Relaxed structures: WMoS2Se2

In a sheet of WMoS2Se2, every W atom was replaced by Nb or Ta. Each began in the structure of WMoS2Se2, and the atoms and the in-plane lattice relaxed within its symmetry.

A sheet of WMoS2Se2, relaxed in PBE (VASP):
6
Lattice="5.6218 0 0 0 3.253 0 0 0 16.4548" pbc="T T F"
Se 3.75 0 6.499
S 0.939 1.627 6.708
Mo 0.006 0 8.227
W 2.806 1.627 8.223
S 3.746 0 9.742
Se 0.935 1.627 9.953

A sheet of NbMoS2Se2, relaxed in PBE (VASP):
6
Lattice="5.7772 0 0 0 3.3437 0 0 0 16.4719" pbc="T T F"
Se 3.882 0 6.494
S 0.935 1.672 6.759
Mo 5.763 0 8.245
Nb 2.912 1.672 8.231
S 3.871 0 9.738
Se 0.933 1.672 9.945

A sheet of TaMoS2Se2, relaxed in PBE (VASP):
6
Lattice="5.7787 0 0 0 3.343 0 0 0 16.4719" pbc="T T F"
Se 3.881 0 6.498
S 0.94 1.672 6.754
Mo 5.774 0 8.246
Ta 2.904 1.672 8.23
S 3.866 0 9.735
Se 0.936 1.672 9.95
